Magnetic moments of GdIr3B3Si (P63/m)

The starting structure is that of ZrIr3B4 (P63/m), with Zr replaced by Gd, and the B on one of its sites replaced by Si.

VASP relaxed the atoms and the lattice in PBE+U, with PBE PAW potentials (B, Si, Gd, Ir), a 520 eV cutoff, Gaussian smearing of 0.1 eV, U = 6 eV on Gd f and 4×4×7 k-points along the computed cell's own vectors. The spins are collinear and spin–orbit coupling is left out, so no moment has an orbital part. An atom's moment is the part within a sphere round it, so the atoms' moments needn't add up to the cell's. In a test, a search of spin orders like the one below ended with antiparallel spins for three in four known antiferromagnets, and with parallel ones for seven in eight ferromagnets.

Computing times, on virtual CPUs of a shared Intel Xeon server
Method | k-points | Work | Runs | Total CPU time
PBE+U (VASP) | 4×4×7 | 1 cell of 16 atoms, relaxed | 4 | 97 min
A total includes any relaxation, mostly from another method's geometry, and further runs for band edges, spin states, other properties or references, whose cells and meshes can differ.

A machine-learned potential finds that the relaxed structure, once disturbed, distorts and gains about 219 meV per atom or more. The PBE+U formation energy is against the pure elements, each relaxed by the same method, and has no fitted corrections. In a test on known compounds, such values lay typically 0.05 eV per atom from measured enthalpies, and over 0.18 in one case of ten. It doesn't show whether the crystal is stable against other compounds.

The crystal is hexagonal (P63/m). Its 16-atom cell in extended XYZ format, in Å:
16
Lattice="7.7406 0 0 -3.8703 6.7036 0 0 0 4.0007" pbc="T T T"
B 5.119 3.751 1
B 1.932 2.558 1
B 4.559 0.395 1
B -1.249 2.953 3.001
B 1.938 4.146 3.001
B -0.689 6.309 3.001
Si 0 0 0
Si 0 0 2
Gd 3.87 2.235 3.001
Gd 0 4.469 1
Ir 3.108 4.453 1
Ir 2.33 0.465 1
Ir 6.173 1.785 1
Ir 0.762 2.25 3.001
Ir 1.541 6.238 3.001
Ir -2.302 4.919 3.001

Spin moments in μB, in the same order of atoms:
PBE+U: −0.01 −0.01 −0.01 −0.01 −0.01 −0.01 0.00 0.00 6.87 6.87 −0.02 −0.02 −0.02 −0.02 −0.02 −0.02

Net spin moment of the 16-atom cell: PBE+U gives 14.09 μB
Formation energy: PBE+U gives −0.298 eV/atom
Volume: PBE+U gives 12.97 Å³ per atom

In PBE+U the state given has parallel spins, and no gap or one of under 0.1 eV. Its spins started with sizes of 7 μB on Gd. The crystal was first relaxed from a start with parallel spins, and one other pattern of signs was then tried at that geometry. The first state is the one given. The other had antiparallel spins that cancel, and lay within 1 meV per atom of Gd of it, above or below. So small a difference leaves the true order open. The relaxation kept the symmetry of the atoms and their starting spins. Any distortions of under 0.02 Å were then averaged out.